Crystal record: Ga4Al2NSb5 (P3m1)

This crystal was derived from Ga4Al2AsSb5 (P3m1; itself made from GaSb by substitution) by replacing As by N.

The DFT code relaxed the cell in r2SCAN, with the DFT code's soft PAW datasets, plane waves to 500 eV, Gaussian smearing of 0.1 eV. A copy was also relaxed with PBEsol and the machine-learned potential SevenNet-0.

Computing times, on virtual CPUs of a shared AMD EPYC server
Method | k-points | One run
r2SCAN | 8×8×2 | 75 s on 1 CPU
PBEsol | 8×8×2 | 33 s on 1 CPU
HSE06 | 8×8×2 | 74 s on 8 CPUs
SevenNet-0 | n/a | under 1 s on 1 CPU
One run is the wall time to compute the 12-atom cell from scratch, at fixed geometry with those k-points, plus any analysis of its bands, orbitals and charges, which differs between methods.

A machine-learned potential finds that this structure, once disturbed, distorts and gains at least 105 meV per atom. The density of states is a broadened average over interpolated bands, and can be 20% or more from the value at the Fermi level itself.

The crystal is trigonal, P3m1 (No. 156), with a = 4.207 Å, c = 20.544 Å. Its sites are Al 1c (2/3, 1/3, 0.3183), 1a (0, 0, 0.4962); Ga 1a (0, 0, 0.0228), 1b (1/3, 2/3, 0.1374), 1b (1/3, 2/3, 0.6724), 1c (2/3, 1/3, 0.8475); N 1b (1/3, 2/3, 0.0444); Sb 1c (2/3, 1/3, 0.1893), 1a (0, 0, 0.3667), 1b (1/3, 2/3, 0.5437), 1c (2/3, 1/3, 0.7186), 1a (0, 0, 0.8929).

Property | r2SCAN | PBEsol | SevenNet-0
Formation energy (eV/atom) | −0.028 | 0.063 | −0.006
Volume per atom (Å³) | 26.24 | 25.95 | 27.21
Density of states within 0.4 eV of E_F (states/eV per atom) | 0.11 | 0.15 | n/a
Highest phonon at Γ (cm⁻¹) | 590 | 575 | 585

It has no band gap in r2SCAN. It has none in HSE06 either.

At 0 K, r2SCAN finds it unstable, with imaginary vibration at the zone centre (down to 110i cm⁻¹).